Crystal record: Ti2Nb3Cu5 (P4/mmm)

This crystal was built from Ti2Nb3Ru5 (P4/mmm; itself made from NbRu by substitution) by replacing Ru by Cu.

How was it computed?
We optimised the atoms and lattice with plane-wave r2SCAN, keeping the symmetry. For comparison we relaxed it with the hybrid HSE06 and PBEsol.

Computing times, on virtual CPUs of a shared AMD EPYC server
Method | k-points | One run
r2SCAN | 11×11×2 | 54 s on 1 CPU
PBEsol | 11×11×2 | 38 s on 1 CPU
r2SCAN+rVV10 | 11×11×2 | 40 s on 1 CPU
HSE06 | 10×10×2 | 85 s on 6 CPUs
One run is the wall time to compute the 10-atom cell from scratch, at fixed geometry with those k-points, plus any analysis of its bands, orbitals and charges, which differs between methods.

The cell's proportions changed by 34% as it relaxed. r2SCAN: This metal's shear constants change too much with the k-mesh or smearing to give. HSE06 tends to make a metal's bands too wide and its moments too large, so a GGA is often nearer to measurement. The density of states is a broadened average over interpolated bands, and can be 20% or more from the value at the Fermi level itself.

Where are the atoms?
{"space_group": "P4/mmm (No. 123)", "abc_angstrom": [2.746, 2.746, 19.214], "angles": [90, 90, 90], "sites": [["Ti", "2g", 0, 0, 0.3007], ["Nb", "2g", 0, 0, 0.1016], ["Nb", "1b", 0, 0, 0.5], ["Cu", "1c", 0.5, 0.5, 0], ["Cu", "2h", 0.5, 0.5, 0.2045], ["Cu", "2h", 0.5, 0.5, 0.3972]]}

What does the calculation predict?
Property | r2SCAN | HSE06 | PBEsol
Formation energy (eV/atom) | 0.034 | 0.111 | 0.021
Volume per atom (Å³) | 14.49 | 14.63 | 14.18
Bulk modulus (GPa) | 159 | n/a | 164
Density of states at E_F (states/eV per atom) | 0.94 | 0.78 | 0.97
Highest phonon at Γ (cm⁻¹) | n/a | n/a | 247

It has no band gap in r2SCAN, and the states at the Fermi level are mainly Nb d and Ti d. It has none in HSE06 either.

What is known of its stability?
At 0 K, PBEsol finds no imaginary vibration at the zone centre. In r2SCAN it is unstable against its elements.